Rb2CaZnBr6 (Fm-3m)

This crystal was derived from Cs2PbZnBr6 (I4/m; itself made from CsPbBr3 by substitution) by replacing Pb by Ca, then replacing Cs by Rb.

How was it computed?
The geometry is from PBE (VASP, 450 eV cutoff) under symmetry constraints. Values from the machine-learned potential PET-MAD-S 1.6 follow a separate relaxation.

Computing times, on virtual CPUs of a shared server
Method | k-points | One run
PBE (VASP) | 4×4×4 | 1.9 min on 1 CPU
PET-MAD-S 1.6 | n/a | under 1 s on 1 CPU
One run is the wall time to compute the 10-atom cell from scratch, at fixed geometry with those k-points, plus any analysis of its bands, orbitals and charges, which differs between methods.

A machine-learned potential finds that this structure, once disturbed, distorts and gains at least 11 meV per atom. The formation energy's elemental references include the Br2 molecule.

Where are the atoms?
The crystal is cubic (Fm-3m). Its primitive cell in JSON:
{"lattice_angstrom": [[-3.9017, 3.9017, 5.5178], [3.9017, -3.9017, 5.5178], [3.9017, 3.9017, -5.5178]], "species": ["Zn", "Br", "Br", "Br", "Br", "Br", "Br", "Rb", "Rb", "Ca"], "fractional": [[0.0, 0.0, 0.0], [0.2396, 0.2396, 0.0], [0.7604, 0.7604, 0.0], [0.7604, 0.2396, 0.0], [0.2396, 0.7604, 0.0], [0.2396, 0.2396, 0.4792], [0.7604, 0.7604, 0.5208], [0.75, 0.25, 0.5], [0.25, 0.75, 0.5], [0.5, 0.5, 0.0]]}

What does the calculation predict?
Band gap (eV): PBE gives 2.58
Formation energy (eV/atom): PBE gives −1.629, PET-MAD-S 1.6 gives −1.897
Volume per atom (Å³): PBE gives 33.60, PET-MAD-S 1.6 gives 32.36
Bulk modulus (GPa): PBE gives 23, PET-MAD-S 1.6 gives 27

In PBE the gap is direct; the valence edge is mainly Br p.

What is known of its stability?
At 0 K, PBE finds it unstable, with imaginary vibration at the zone centre (down to 28i cm⁻¹).